Relaxed structures: Zn3Ta2O8

In Zn3Ta2O8, one Zn atom in 6 (site 1 of 2) was replaced by Co, As or Se. All runs used one cell of 26 atoms, in which the atoms and the lattice relaxed.

Zn3Ta2O8 (C2/c), relaxed in r2SCAN (VASP):
{"group": "C2/c", "cell": {"a": 8.882, "b": 8.432, "c": 9.523, "beta": 116.17}, "sites": [["O", "8f", 0.0401, 0.1012, 0.1045], ["O", "8f", 0.055, 0.3641, 0.5906], ["O", "8f", 0.15, 0.1345, 0.8555], ["O", "8f", 0.1967, 0.3765, 0.3545], ["Ta", "8f", 0.0811, 0.1425, 0.6272], ["Zn", "4e", 0, 0.2374, 0.25], ["Zn", "8f", 0.1578, 0.4781, 0.9949]]}

Co substituting for Zn (site 1 of 2) in Zn3Ta2O8 (C2/c), 1 in 6, spin-polarized, relaxed in r2SCAN (VASP):
{"group": "C2", "cell": {"a": 8.889, "b": 8.45, "c": 9.495, "beta": 116.31}, "sites": [["Co", "2a", 0, 0.2389, 0], ["O", "4c", 0.0404, 0.1007, 0.8558], ["O", "4c", 0.0405, 0.8993, 0.3549], ["O", "4c", 0.0548, 0.3639, 0.3398], ["O", "4c", 0.0551, 0.6359, 0.8405], ["O", "4c", 0.15, 0.1347, 0.6059], ["O", "4c", 0.1503, 0.8648, 0.1064], ["O", "4c", 0.1967, 0.6237, 0.6041], ["O", "4c", 0.1968, 0.376, 0.104], ["Ta", "4c", 0.0807, 0.1427, 0.3766], ["Ta", "4c", 0.0808, 0.8571, 0.8772], ["Zn", "2b", 0, 0.7628, 0.5], ["Zn", "4c", 0.1575, 0.4785, 0.7443], ["Zn", "4c", 0.1576, 0.5217, 0.2443]]}

Co substituting for Zn (site 1 of 2) in Zn3Ta2O8 (C2/c), 1 in 6, spin-polarized, relaxed in PBEsol (VASP):
{"group": "C2", "cell": {"a": 8.868, "b": 8.439, "c": 9.47, "beta": 116.23}, "sites": [["Co", "2a", 0, 0.2389, 0], ["O", "4c", 0.0392, 0.9, 0.3545], ["O", "4c", 0.0402, 0.101, 0.8573], ["O", "4c", 0.0533, 0.3642, 0.3401], ["O", "4c", 0.054, 0.636, 0.8411], ["O", "4c", 0.1502, 0.8651, 0.107], ["O", "4c", 0.1503, 0.1339, 0.6061], ["O", "4c", 0.1952, 0.3743, 0.103], ["O", "4c", 0.197, 0.6243, 0.6043], ["Ta", "4c", 0.0796, 0.1425, 0.376], ["Ta", "4c", 0.0809, 0.8577, 0.8777], ["Zn", "2b", 0, 0.7625, 0.5], ["Zn", "4c", 0.1577, 0.5201, 0.2451], ["Zn", "4c", 0.1582, 0.4802, 0.7458]]}

As substituting for Zn (site 1 of 2) in Zn3Ta2O8 (C2/c), 1 in 6, spin-polarized, relaxed in r2SCAN (VASP):
{"group": "C2", "cell": {"a": 9.058, "b": 8.573, "c": 9.458, "beta": 114.2}, "sites": [["As", "2a", 0, 0.2257, 0], ["O", "4c", 0.0023, 0.0919, 0.8517], ["O", "4c", 0.0463, 0.3554, 0.3316], ["O", "4c", 0.05, 0.6345, 0.8241], ["O", "4c", 0.0563, 0.9033, 0.3627], ["O", "4c", 0.1457, 0.1369, 0.6048], ["O", "4c", 0.1526, 0.8562, 0.0985], ["O", "4c", 0.1923, 0.6246, 0.5998], ["O", "4c", 0.2428, 0.4142, 0.1383], ["Ta", "4c", 0.0679, 0.8514, 0.8681], ["Ta", "4c", 0.0913, 0.1403, 0.3844], ["Zn", "2b", 0, 0.7631, 0.5], ["Zn", "4c", 0.1579, 0.526, 0.2601], ["Zn", "4c", 0.1633, 0.4708, 0.7504]]}

As substituting for Zn (site 1 of 2) in Zn3Ta2O8 (C2/c), 1 in 6, spin-polarized, relaxed in PBEsol (VASP):
{"group": "C2", "cell": {"a": 9.023, "b": 8.576, "c": 9.446, "beta": 114.34}, "sites": [["As", "2a", 0, 0.2282, 0], ["O", "4c", 0.0053, 0.0927, 0.8516], ["O", "4c", 0.0447, 0.3558, 0.3315], ["O", "4c", 0.0487, 0.6346, 0.8257], ["O", "4c", 0.0549, 0.9034, 0.3622], ["O", "4c", 0.146, 0.1353, 0.6058], ["O", "4c", 0.1526, 0.8591, 0.0991], ["O", "4c", 0.1931, 0.6255, 0.6004], ["O", "4c", 0.2386, 0.4089, 0.1354], ["Ta", "4c", 0.0669, 0.8517, 0.8681], ["Ta", "4c", 0.0885, 0.1401, 0.3834], ["Zn", "2b", 0, 0.7627, 0.5], ["Zn", "4c", 0.1584, 0.5232, 0.26], ["Zn", "4c", 0.1634, 0.4742, 0.7503]]}

Se substituting for Zn (site 1 of 2) in Zn3Ta2O8 (C2/c), 1 in 6, relaxed in r2SCAN (VASP):
26
Lattice="4.5137 -4.2257 -0.0011 4.6147 4.3344 0.1779 -4.1235 0.1304 8.4497" pbc="T T T"
Zn 3.095 0.115 0.075
O 4.624 1.105 0.776
O 4.154 -3.496 0.864
O 1.878 -0.988 0.998
Ta 4.725 2.957 1.155
O 7.061 -1.115 1.389
Se 4.106 -2.436 2.337
O -0.104 -1.138 2.949
O 2.74 -3.223 3.272
O 5.149 -0.572 3.422
Ta 2.434 3.219 3.364
O 2.441 1.385 3.79
Zn 1.012 0.006 4.122
Zn 3.9 0.347 4.485
O 2.498 -1.034 4.997
Ta 2.701 -2.88 5.427
O 2.575 3.68 5.357
O 0.084 1.261 5.514
O 5.13 1.386 5.613
Zn 1.434 2.434 6.408
Ta 0.066 -2.903 7.299
O -2.21 1.269 7.305
O 2.788 1.27 7.301
O 0.406 3.611 7.648
O 0.317 -1.078 7.745
Zn 1.87 -0.071 8.491

Se substituting for Zn (site 1 of 2) in Zn3Ta2O8 (C2/c), 1 in 6, relaxed in PBEsol (VASP):
26
Lattice="4.4965 -4.2279 -0.0095 4.5947 4.3344 0.167 -4.1245 0.1293 8.4453" pbc="T T T"
Zn 3.08 0.104 0.066
O 4.591 1.107 0.77
O 4.168 -3.498 0.85
O 1.883 -1.006 0.996
Ta 4.701 2.963 1.141
O 7.033 -1.092 1.372
Se 4.098 -2.426 2.348
O -0.102 -1.125 2.945
O 2.71 -3.233 3.28
O 5.099 -0.634 3.396
Ta 2.436 3.222 3.357
O 2.456 1.383 3.759
Zn 0.99 0.053 4.101
Zn 3.876 0.308 4.48
O 2.449 -1.032 4.981
O 2.542 3.677 5.342
Ta 2.657 -2.88 5.403
O 0.065 1.275 5.499
O 5.095 1.367 5.585
Zn 1.412 2.435 6.401
Ta 0.066 -2.908 7.297
O -2.226 1.26 7.3
O 2.762 1.273 7.287
O 0.385 3.609 7.635
O 0.309 -1.077 7.731
Zn 1.844 -0.053 8.476
